Tetragonal CoRuPd4Al6 from first principles

CoRuPd4Al6 was built from CoPd2Al3 (P4/mmm) by replacing 50% of the Co by Ru in an ordered pattern.

Our DFT code relaxed the cell in r2SCAN, with our DFT code's soft PAW datasets, plane waves to 500 eV, Gaussian smearing of 0.1 eV. That geometry also served for LDA+SOC (VASP). A copy was also relaxed with the hybrid HSE06 (our DFT code) and PBEsol (our DFT code).

Computing times, on virtual CPUs of a shared AMD EPYC server
Method | k-points | One run
r2SCAN (our DFT code) | 7×7×7 | 52 s on 1 CPU
PBEsol (our DFT code) | 7×7×7 | 33 s on 1 CPU
LDA+SOC (VASP) | 7×7×7 | not given
r2SCAN+rVV10 (our DFT code) | 7×7×7 | 41 s on 1 CPU
HISS (our DFT code) | 7×7×7 | 51 s on 8 CPUs
HSE06 (our DFT code) | 7×7×7 | 44 s on 8 CPUs
PBEsol+DMFT (w2dynamics) | 8×8×8 | not given
One run is the wall time to compute the 12-atom cell from scratch, at fixed geometry with those k-points, plus any analysis of its bands, orbitals and charges, which differs between methods. DMFT's k-points and times are for primitive cells, which can have fewer atoms, and one run covers its bands and all the iterations of its loop.

The properties listed below are for a state with no moment on Co. HSE06 tends to make a metal's bands too wide and its moments too large, so a GGA is often nearer to measurement. The density of states is a broadened average over interpolated bands, and can be 20% or more from the value at the Fermi level itself.

data_CoRuPd4Al6
_symmetry_space_group_name_H-M 'I4/mmm'
_symmetry_Int_Tables_number 139
_cell_length_a 4.144
_cell_length_b 4.144
_cell_length_c 18.972
_cell_angle_alpha 90
_cell_angle_beta 90
_cell_angle_gamma 90
loop_
_atom_site_label
_atom_site_fract_x
_atom_site_fract_y
_atom_site_fract_z
Al1 0 0.5 0.25
Al2 0 0.5 0.0755
Ru1 0 0 0
Co1 0 0 0.5
Pd1 0 0 0.1616
Pd2 0 0 0.3364

Property | r2SCAN | HSE06 | PBEsol | LDA+SOC
Formation energy (eV/atom) | −0.821 | −0.933 | −0.816 | n/a
Volume per atom (Å³) | 13.57 | 13.55 | 13.47 | n/a
Bulk modulus (GPa) | n/a | 177 | 181 | n/a
Density of states within 0.4 eV of E_F (states/eV per atom) | 0.30 | 0.22 | 0.33 | 0.34
Shear modulus (GPa) | n/a | 84 | 75 | n/a
Debye temperature from elasticity (K) | n/a | 462 | 438 | n/a

It has no band gap in r2SCAN. It has none in HISS or HSE06 either. Dynamical mean-field theory (PBEsol+DMFT in w2dynamics; U = 7.3 eV and J = 0.88 eV on Co d; U = 4.7 eV and J = 0.62 eV on Ru d) describes the paramagnet at 600 K. Such results depend on U and J. The paramagnet is a Fermi liquid. It has a mass enhancement of 1.1 and no large unscreened d moment.

At 0 K, r2SCAN finds no imaginary vibration at the zone centre.